Relaxed structures: Sr3HfTi2O9

A uniaxial stress strained Sr3HfTi2O9 along [001]. Positive strain is tensile. The atoms and the rest of the lattice relaxed, so that the only stress is the imposed one.

Sr3HfTi2O9 (P4/mmm), unstable to distortion according to a learned potential, relaxed in r2SCAN (VASP):
{"group": "P4/mmm", "cell": {"a": 3.994, "c": 11.892}, "sites": [["Hf", "1d", 0.5, 0.5, 0.5], ["O", "1c", 0.5, 0.5, 0], ["O", "2e", 0, 0.5, 0.5], ["O", "2h", 0.5, 0.5, 0.325], ["O", "4i", 0, 0.5, 0.163], ["Sr", "1a", 0, 0, 0], ["Sr", "2g", 0, 0, 0.3233], ["Ti", "2h", 0.5, 0.5, 0.1632]]}

Sr3HfTi2O9 (P4/mmm), -2.4% uniaxial strain along [001], relaxed in r2SCAN (VASP):
{"group": "P4/mmm", "cell": {"a": 4.015, "c": 11.606}, "sites": [["Hf", "1d", 0.5, 0.5, 0.5], ["O", "1c", 0.5, 0.5, 0], ["O", "2e", 0, 0.5, 0.5], ["O", "2h", 0.5, 0.5, 0.325], ["O", "4i", 0, 0.5, 0.163], ["Sr", "1a", 0, 0, 0], ["Sr", "2g", 0, 0, 0.3236], ["Ti", "2h", 0.5, 0.5, 0.1631]]}

Sr3HfTi2O9 (P4/mmm), -2.4% uniaxial strain along [001], relaxed in PBEsol (VASP):
{"group": "P4/mmm", "cell": {"a": 4.001, "c": 11.56}, "sites": [["Hf", "1d", 0.5, 0.5, 0.5], ["O", "1c", 0.5, 0.5, 0], ["O", "2e", 0, 0.5, 0.5], ["O", "2h", 0.5, 0.5, 0.3248], ["O", "4i", 0, 0.5, 0.1627], ["Sr", "1a", 0, 0, 0], ["Sr", "2g", 0, 0, 0.3232], ["Ti", "2h", 0.5, 0.5, 0.1629]]}

Sr3HfTi2O9 (P4/mmm), -1.2% uniaxial strain along [001], relaxed in r2SCAN (VASP):
{"group": "P4/mmm", "cell": {"a": 4.004, "c": 11.749}, "sites": [["Hf", "1d", 0.5, 0.5, 0.5], ["O", "1c", 0.5, 0.5, 0], ["O", "2e", 0, 0.5, 0.5], ["O", "2h", 0.5, 0.5, 0.325], ["O", "4i", 0, 0.5, 0.163], ["Sr", "1a", 0, 0, 0], ["Sr", "2g", 0, 0, 0.3235], ["Ti", "2h", 0.5, 0.5, 0.1632]]}

Sr3HfTi2O9 (P4/mmm), -1.2% uniaxial strain along [001], relaxed in PBEsol (VASP):
{"group": "P4/mmm", "cell": {"a": 3.991, "c": 11.702}, "sites": [["Hf", "1d", 0.5, 0.5, 0.5], ["O", "1c", 0.5, 0.5, 0], ["O", "2e", 0, 0.5, 0.5], ["O", "2h", 0.5, 0.5, 0.3248], ["O", "4i", 0, 0.5, 0.1628], ["Sr", "1a", 0, 0, 0], ["Sr", "2g", 0, 0, 0.323], ["Ti", "2h", 0.5, 0.5, 0.163]]}

Sr3HfTi2O9 (P4/mmm), +1.2% uniaxial strain along [001], relaxed in r2SCAN (VASP):
{"group": "P4/mmm", "cell": {"a": 3.984, "c": 12.035}, "sites": [["Hf", "1d", 0.5, 0.5, 0.5], ["O", "1c", 0.5, 0.5, 0], ["O", "2e", 0, 0.5, 0.5], ["O", "2h", 0.5, 0.5, 0.325], ["O", "4i", 0, 0.5, 0.163], ["Sr", "1a", 0, 0, 0], ["Sr", "2g", 0, 0, 0.3232], ["Ti", "2h", 0.5, 0.5, 0.1633]]}

Sr3HfTi2O9 (P4/mmm), +1.2% uniaxial strain along [001], relaxed in PBEsol (VASP):
{"group": "P4/mmm", "cell": {"a": 3.971, "c": 11.987}, "sites": [["Hf", "1d", 0.5, 0.5, 0.5], ["O", "1c", 0.5, 0.5, 0], ["O", "2e", 0, 0.5, 0.5], ["O", "2h", 0.5, 0.5, 0.3248], ["O", "4i", 0, 0.5, 0.1628], ["Sr", "1a", 0, 0, 0], ["Sr", "2g", 0, 0, 0.3227], ["Ti", "2h", 0.5, 0.5, 0.1631]]}

Sr3HfTi2O9 (P4/mmm), +2.4% uniaxial strain along [001], relaxed in r2SCAN (VASP):
{"group": "P4/mmm", "cell": {"a": 3.975, "c": 12.177}, "sites": [["Hf", "1d", 0.5, 0.5, 0.5], ["O", "1c", 0.5, 0.5, 0], ["O", "2e", 0, 0.5, 0.5], ["O", "2h", 0.5, 0.5, 0.3249], ["O", "4i", 0, 0.5, 0.163], ["Sr", "1a", 0, 0, 0], ["Sr", "2g", 0, 0, 0.323], ["Ti", "2h", 0.5, 0.5, 0.1633]]}

Sr3HfTi2O9 (P4/mmm), +2.4% uniaxial strain along [001], relaxed in PBEsol (VASP):
{"group": "P4/mmm", "cell": {"a": 3.962, "c": 12.129}, "sites": [["Hf", "1d", 0.5, 0.5, 0.5], ["O", "1c", 0.5, 0.5, 0], ["O", "2e", 0, 0.5, 0.5], ["O", "2h", 0.5, 0.5, 0.3247], ["O", "4i", 0, 0.5, 0.1628], ["Sr", "1a", 0, 0, 0], ["Sr", "2g", 0, 0, 0.3225], ["Ti", "2h", 0.5, 0.5, 0.1631]]}

Sr3HfTi2O9 (P4/mmm), +2.4% uniaxial strain along [001], other dimensions held, relaxed in r2SCAN (VASP):
{"group": "P4/mmm", "cell": {"a": 3.994, "c": 12.177}, "sites": [["Hf", "1d", 0.5, 0.5, 0.5], ["O", "1c", 0.5, 0.5, 0], ["O", "2e", 0, 0.5, 0.5], ["O", "2h", 0.5, 0.5, 0.3249], ["O", "4i", 0, 0.5, 0.163], ["Sr", "1a", 0, 0, 0], ["Sr", "2g", 0, 0, 0.3228], ["Ti", "2h", 0.5, 0.5, 0.1633]]}

Sr3HfTi2O9 (P4/mmm), +2.4% uniaxial strain along [001], other dimensions held, relaxed in PBEsol (VASP):
{"group": "P4/mmm", "cell": {"a": 3.981, "c": 12.129}, "sites": [["Hf", "1d", 0.5, 0.5, 0.5], ["O", "1c", 0.5, 0.5, 0], ["O", "2e", 0, 0.5, 0.5], ["O", "2h", 0.5, 0.5, 0.3247], ["O", "4i", 0, 0.5, 0.1628], ["Sr", "1a", 0, 0, 0], ["Sr", "2g", 0, 0, 0.3223], ["Ti", "2h", 0.5, 0.5, 0.1631]]}
